AuAg2Sb3 (Fmm2)

This crystal was derived from AuAg2In3 (Fmm2; itself made from AgIn2 by substitution) by replacing In by Sb.

How was it computed?
VASP relaxed the cell in PBEsol, with PBE PAW potentials (Ag, Sb, Au), a 500 eV cutoff, Gaussian smearing of 0.1 eV. A copy was also relaxed with the machine-learned potential MACE-MPA-0.

Computing times, on virtual CPUs of a shared server
Method | k-points | One run
PBEsol (VASP) | 8×8×8 | 2.3 min on 1 CPU
LAK (VASP) | 8×8×8 | 4.9 min on 4 CPUs
MACE-MPA-0 | n/a | under 1 s on 1 CPU
One run is the wall time to compute the 6-atom cell from scratch, at fixed geometry with those k-points, plus any analysis of its bands, orbitals and charges, which differs between methods.

A machine-learned potential finds that this structure, once disturbed, distorts and gains at least 25 meV per atom. The density of states is a broadened average over interpolated bands, and can be 20% or more from the value at the Fermi level itself.

Where are the atoms?
The crystal is orthorhombic, Fmm2 (No. 42), with a = 5.571 Å, b = 10.226 Å, c = 9.174 Å. Its sites are Ag 8b (1/4, 1/4, 0.244); Sb 8c (0, 0.1424, 0.493), 4a (0, 0, 0.862); Au 4a (0, 0, 0.166).

What does the calculation predict?
Property | PBEsol | MACE-MPA-0
Formation energy (eV/atom) | 0.132 | 0.118
Volume per atom (Å³) | 21.78 | 23.46
Density of states at E_F (states/eV per atom) | 0.44 | n/a

It has no band gap in PBEsol.

What is known of its stability?
At 0 K, MACE-MPA-0 finds it unstable, with imaginary vibration at the zone centre (down to 33i cm⁻¹). In PBEsol it is unstable against its elements.